Co7Ge (Pmm2)

The starting structure is a calculated one, made by putting other elements into a structure from the Materials Project or the Crystallography Open Database and relaxing it with the learned potential PET-OMat.

How was it computed?
GPAW relaxed the cell in PBEsol, with GPAW's PBE PAW data sets, plane waves to 650 eV, Gaussian smearing of 0.1 eV. A copy was also relaxed with the machine-learned potential MACE-MPA-0 and r2SCAN (VASP).

Computing times, on virtual CPUs of a shared Intel Xeon server
Method | k-points | One run
PBEsol (GPAW) | 9×7×8 | 4.5 min on 8 CPUs
r2SCAN (VASP) | 9×7×8 | not given
MS1 (VASP) | 9×7×8 | not given
MACE-MPA-0 | n/a | under 1 s on 1 CPU
PBEsol+DMFT (w2dynamics) | 8×8×8 | not given
One run is the wall time to compute the 8-atom cell from scratch, at fixed geometry with those k-points, plus any analysis of its bands, orbitals and charges, which differs between methods. DMFT's k-points and times are for primitive cells, which can have fewer atoms, and one run covers its bands and all the iterations of its loop.

The density of states is a broadened average over interpolated bands, and can be 20% or more from the value at the Fermi level itself. Bulk Co7Ge was computed with parallel spins. At its relaxed geometry under PBEsol, the lower of two antiparallel starts ends about 45 meV per magnetic atom higher, and no other order was tried.

Where are the atoms?
Orthorhombic, Pmm2 (No. 25), with a = 4.025 Å, b = 4.970 Å, c = 4.291 Å
Co 1a (0, 0, 0.000), 1b (0, 1/2, 0.003), 1c (1/2, 0, 0.668), 2g (0, 0.247, 0.498), 2h (1/2, 0.246, 0.166)
Ge 1d (1/2, 1/2, 0.667)

What does the calculation predict?
Formation energy (eV/atom): PBEsol gives −0.051, MACE-MPA-0 gives −0.029, r2SCAN gives −0.007
Spin moment per atom (μB): PBEsol gives 1.23, r2SCAN gives 1.49
Volume per atom (Å³): PBEsol gives 10.73, MACE-MPA-0 gives 11.15, r2SCAN gives 11.01
Bulk modulus (GPa): MACE-MPA-0 gives 188
Density of states at E_F (states/eV per atom): PBEsol gives 1.16, r2SCAN gives 0.75

It has no band gap in PBEsol, and the states at the Fermi level are mainly Co d. Dynamical mean-field theory (PBEsol+DMFT in w2dynamics; U = 7.3 eV and J = 0.88 eV on Co d) describes the paramagnet at 600 K. Such results depend on U and J. The paramagnet is a Fermi liquid. It has a mass enhancement of 1.9 and no large unscreened d moment.

What is known of its stability?
At 0 K, MACE-MPA-0 finds no imaginary vibration in a supercell of 64 atoms.